Relaxed structures: CuInSn2O6

One point defect at a time was put into CuInSn2O6: Cu vacancy; In vacancy. The perfect cell has 40 atoms. Its lattice was held, and the atoms relaxed.

A neutral Cu vacancy in CuInSn2O6 (R3), 40-atom cell, relaxed in PBE (VASP):
{"group": "R3", "cell": {"a": 10.943, "c": 14.995}, "sites": [["Cu", "9b", 0.0004, 0.4985, 0.6001], ["In", "3a", 0, 0, 0.3626], ["In", "9b", 0.0056, 0.5025, 0.3595], ["O", "9b", 0.0095, 0.654, 0.2508], ["O", "9b", 0.0102, 0.1527, 0.2505], ["O", "9b", 0.0104, 0.8341, 0.0968], ["O", "9b", 0.0133, 0.3358, 0.0931], ["O", "9b", 0.014, 0.2028, 0.5827], ["O", "9b", 0.1604, 0.1548, 0.7634], ["O", "9b", 0.1623, 0.6754, 0.0955], ["O", "9b", 0.1749, 0.0207, 0.9165], ["Sn", "3a", 0, 0, 0.154], ["Sn", "3a", 0, 0, 0.8456], ["Sn", "9b", 0.001, 0.498, 0.1555], ["Sn", "9b", 0.1672, 0.335, 0.1823]]}

A neutral In vacancy in CuInSn2O6 (R3), 40-atom cell, relaxed in PBE (VASP):
{"group": "R3", "cell": {"a": 10.943, "c": 14.995}, "sites": [["Cu", "3a", 0, 0, 0.5916], ["Cu", "9b", 0.1748, 0.7455, 0.9702], ["In", "9b", 0.1673, 0.338, 0.6924], ["O", "9b", 0.0003, 0.321, 0.4228], ["O", "9b", 0.0068, 0.8494, 0.7616], ["O", "9b", 0.0134, 0.8396, 0.0933], ["O", "9b", 0.0138, 0.1599, 0.2419], ["O", "9b", 0.0191, 0.1891, 0.5768], ["O", "9b", 0.0238, 0.6707, 0.2539], ["O", "9b", 0.1481, 0.678, 0.0906], ["O", "9b", 0.1844, 0.0392, 0.9156], ["Sn", "3a", 0, 0, 0.1551], ["Sn", "3a", 0, 0, 0.8516], ["Sn", "9b", 0.1602, 0.3358, 0.1749], ["Sn", "9b", 0.1623, 0.8222, 0.4863]]}
